Relaxed structures from a DFT study of Ge on Te's site in Te (P3121)

They can include metastable forms and reference structures, such as a clean host or a free molecule. Learned potentials proposed many of the starting structures, and made any amorphous part.

A periodic cell (GeTe53, charge -1, net moment 1 μB), relaxed in DD-RSH-CAM:
54
Lattice="-13.4167 0 0 -6.7084 -11.6192 0 -6.7084 3.8731 11.8911" pbc="T T T"
Te -14.023 -8.766 0.014
Te -9.52 -8.77 0.025
Te -7.315 -4.957 0.035
Te -9.554 -1.027 0.039
Te -5.031 -1.049 0.029
Te -13.866 -1.036 0.118
Te -18.541 -9.166 0.291
Te -10.028 -3.747 1.922
Te -12.266 -7.696 1.984
Te -7.793 -7.692 2.031
Te -14.506 -3.91 1.969
Te -5.542 -3.894 2.002
Ge -12.135 0.016 1.967
Te -7.763 0.018 1.994
Te -3.24 0.013 1.993
Te -16.761 -7.837 2.055
Te -11.776 -2.451 3.678
Te -14.008 -6.669 3.94
Te -13.837 1.041 3.896
Te -9.505 1.037 3.934
Te -5.014 1.046 3.939
Te -18.479 -6.758 3.996
Te -9.567 -6.609 3.971
Te -16.196 -2.868 3.95
Te -7.275 -2.844 3.955
Te -14.023 -8.788 5.947
Te -11.801 -4.755 5.912
Te -9.58 -1.073 5.929
Te -13.971 -0.993 5.93
Te -18.511 -8.85 5.979
Te -9.581 -8.719 5.965
Te -20.723 -4.912 5.969
Te -16.193 -4.906 5.984
Te -18.47 -1.023 5.952
Te -12.275 -7.75 7.922
Te -21.241 -7.69 7.946
Te -14.362 -3.858 7.946
Te -10.11 -3.856 7.935
Te -18.941 -3.849 7.938
Te -12.268 0.03 7.949
Te -7.829 -0.035 7.928
Te -16.717 0.054 7.918
Te -16.715 -7.759 7.954
Te -22.965 -6.668 9.92
Te -18.436 -6.726 9.908
Te -11.794 -2.973 9.949
Te -16.163 -2.851 9.882
Te -20.691 -2.817 9.889
Te -13.998 1.032 9.92
Te -9.565 0.951 9.888
Te -18.491 1.097 9.883
Te -13.939 -6.753 9.951
Te -9.614 -1.145 11.876
Te -18.488 -0.992 11.866

A periodic cell (GeTe53, charge -2), relaxed in DD-RSH-CAM:
54
Lattice="-13.4167 0 0 -6.7084 -11.6192 0 -6.7084 3.8731 11.8911" pbc="T T T"
Te -14.019 -8.773 0.005
Te -9.513 -8.777 0.025
Te -7.31 -4.951 0.03
Te -9.556 -1.034 0.004
Te -4.997 -1.045 0.028
Te -13.879 -1.039 0.132
Te -18.534 -9.219 0.293
Te -10.035 -3.731 1.916
Te -16.773 -7.856 2.042
Te -12.256 -7.704 1.98
Te -7.791 -7.705 2.033
Te -14.501 -3.901 1.964
Te -5.541 -3.888 2
Ge -12.103 0.012 2.001
Te -7.779 0.013 1.977
Te -3.168 0.015 1.996
Te -11.777 -2.413 3.66
Te -13.996 -6.682 3.935
Te -16.189 -2.87 3.95
Te -13.878 1.018 3.864
Te -9.521 1.034 3.926
Te -4.978 1.04 3.927
Te -18.486 -6.781 3.993
Te -9.572 -6.619 3.974
Te -7.273 -2.841 3.95
Te -14.017 -8.794 5.948
Te -11.806 -4.757 5.906
Te -9.594 -1.071 5.92
Te -18.448 -1.009 5.946
Te -13.984 -1.005 5.931
Te -18.53 -8.876 5.967
Te -9.599 -8.708 5.977
Te -20.726 -4.909 5.966
Te -16.185 -4.914 5.981
Te -16.712 -7.774 7.937
Te -12.266 -7.752 7.936
Te -21.251 -7.686 7.94
Te -18.935 -3.852 7.931
Te -14.352 -3.872 7.946
Te -10.124 -3.852 7.928
Te -12.266 0.026 7.939
Te -7.832 -0.032 7.92
Te -16.704 0.063 7.924
Te -13.962 -6.776 9.941
Te -22.988 -6.67 9.907
Te -18.42 -6.742 9.903
Te -16.159 -2.858 9.879
Te -20.688 -2.825 9.879
Te -13.997 1.034 9.899
Te -9.568 0.954 9.879
Te -18.493 1.111 9.865
Te -11.804 -2.989 9.953
Te -9.612 -1.133 11.865
Te -18.486 -0.979 11.858
